Relaxed structures: Mg2GeO4

In Mg2GeO4, a fraction x of the Mg atoms was replaced by Zn. Every composition used one cell of 14 atoms with 4 of these sites, and the atoms and the lattice relaxed.

Mg2GeO4 (Cmc21), relaxed in MS1 (VASP):
{"group": "Cmc2_1", "cell": {"a": 2.871, "b": 9.627, "c": 9.569}, "sites": [["Ge", "4a", 0, 0.3717, 0.1857], ["Mg", "4a", 0, 0.1064, 0.9918], ["Mg", "4a", 0, 0.3612, 0.8306], ["O", "4a", 0, 0.0031, 0.7554], ["O", "4a", 0, 0.2553, 0.6391], ["O", "4a", 0, 0.2889, 0.364], ["O", "4a", 0, 0.4598, 0.018]]}

Mg3ZnGe2O8 (Cm), unstable to distortion according to a learned potential, relaxed in PBEsol (our DFT code):
{"group": "Cm", "cell": {"a": 9.631, "b": 2.868, "c": 9.64, "beta": 90.11}, "sites": [["Ge", "2a", 0.1265, 0.5, 0.3162], ["Ge", "2a", 0.3728, 0, 0.8118], ["Mg", "2a", 0.1397, 0.5, 0.6692], ["Mg", "2a", 0.3607, 0, 0.1683], ["Mg", "2a", 0.3934, 0.5, 0.507], ["O", "2a", 0.0002, 0, 0.2506], ["O", "2a", 0.0402, 0.5, 0.4843], ["O", "2a", 0.2103, 0.5, 0.1362], ["O", "2a", 0.2487, 0.5, 0.8586], ["O", "2a", 0.2542, 0, 0.3596], ["O", "2a", 0.2888, 0, 0.6334], ["O", "2a", 0.4612, 0, 0.9826], ["O", "2a", 0.4971, 0.5, 0.7436], ["Zn", "2a", 0.1063, 0, 0.0093]]}

MgZnGeO4 (Cmc21), unstable to distortion according to a learned potential, relaxed in PBEsol (our DFT code):
{"group": "Cmc2_1", "cell": {"a": 2.869, "b": 9.647, "c": 9.701}, "sites": [["Ge", "4a", 0, 0.3744, 0.1864], ["Mg", "4a", 0, 0.3596, 0.8314], ["O", "4a", 0, 0.0001, 0.7526], ["O", "4a", 0, 0.2495, 0.6435], ["O", "4a", 0, 0.2898, 0.366], ["O", "4a", 0, 0.4606, 0.0164], ["Zn", "4a", 0, 0.1048, 0.9884]]}

MgZnGeO4 (Cmc21), unstable to distortion according to a learned potential, relaxed in MS1 (VASP):
{"group": "Cmc2_1", "cell": {"a": 2.876, "b": 9.678, "c": 9.725}, "sites": [["Ge", "4a", 0, 0.3734, 0.186], ["Mg", "4a", 0, 0.3598, 0.8309], ["O", "4a", 0, 0.0006, 0.7543], ["O", "4a", 0, 0.2485, 0.6447], ["O", "4a", 0, 0.289, 0.3652], ["O", "4a", 0, 0.4587, 0.0177], ["Zn", "4a", 0, 0.1035, 0.9859]]}

MgZn3Ge2O8 (Cm), unstable to distortion according to a learned potential, relaxed in PBEsol (our DFT code):
{"group": "Cm", "cell": {"a": 9.688, "b": 2.869, "c": 9.69, "beta": 90.35}, "sites": [["Ge", "2a", 0.1246, 0.5, 0.6853], ["Ge", "2a", 0.3745, 0, 0.1873], ["Mg", "2a", 0.1416, 0.5, 0.3309], ["O", "2a", 0.001, 0, 0.2497], ["O", "2a", 0.0016, 0, 0.7469], ["O", "2a", 0.041, 0.5, 0.5135], ["O", "2a", 0.2051, 0.5, 0.8671], ["O", "2a", 0.2509, 0, 0.6438], ["O", "2a", 0.251, 0.5, 0.143], ["O", "2a", 0.2912, 0, 0.3661], ["O", "2a", 0.4606, 0, 0.0159], ["Zn", "2a", 0.1043, 0, 0.99], ["Zn", "2a", 0.3571, 0, 0.8366], ["Zn", "2a", 0.3954, 0.5, 0.4934]]}

Zn2GeO4 (Cmc21), unstable to distortion according to a learned potential, relaxed in r2SCAN (our DFT code) (doubtful: two programs disagree under PBEsol):
{"group": "Cmc2_1", "cell": {"a": 2.862, "b": 9.719, "c": 9.682}, "sites": [["Ge", "4a", 0, 0.3755, 0.1861], ["O", "4a", 0, 0.0012, 0.7438], ["O", "4a", 0, 0.2494, 0.6429], ["O", "4a", 0, 0.2964, 0.3663], ["O", "4a", 0, 0.4587, 0.0137], ["Zn", "4a", 0, 0.1047, 0.9956], ["Zn", "4a", 0, 0.356, 0.8363]]}

Zn2GeO4 (Cmc21), unstable to distortion according to a learned potential, relaxed in PBEsol (our DFT code) (doubtful: two programs disagree under PBEsol):
{"group": "Cmc2_1", "cell": {"a": 2.87, "b": 9.743, "c": 9.662}, "sites": [["Ge", "4a", 0, 0.3764, 0.1862], ["O", "4a", 0, 0.0013, 0.2405], ["O", "4a", 0, 0.2502, 0.6442], ["O", "4a", 0, 0.2988, 0.368], ["O", "4a", 0, 0.4574, 0.0115], ["Zn", "4a", 0, 0.1032, 0.9978], ["Zn", "4a", 0, 0.3537, 0.8364]]}

Zn2GeO4 (Cmc21), unstable to distortion according to a learned potential, relaxed in MS1 (VASP):
{"group": "Cmc2_1", "cell": {"a": 2.883, "b": 9.822, "c": 9.716}, "sites": [["Ge", "4a", 0, 0.3752, 0.1859], ["O", "4a", 0, 0.0016, 0.7454], ["O", "4a", 0, 0.2478, 0.6448], ["O", "4a", 0, 0.2976, 0.3671], ["O", "4a", 0, 0.4573, 0.0147], ["Zn", "4a", 0, 0.1017, 0.9917], ["Zn", "4a", 0, 0.3551, 0.8351]]}
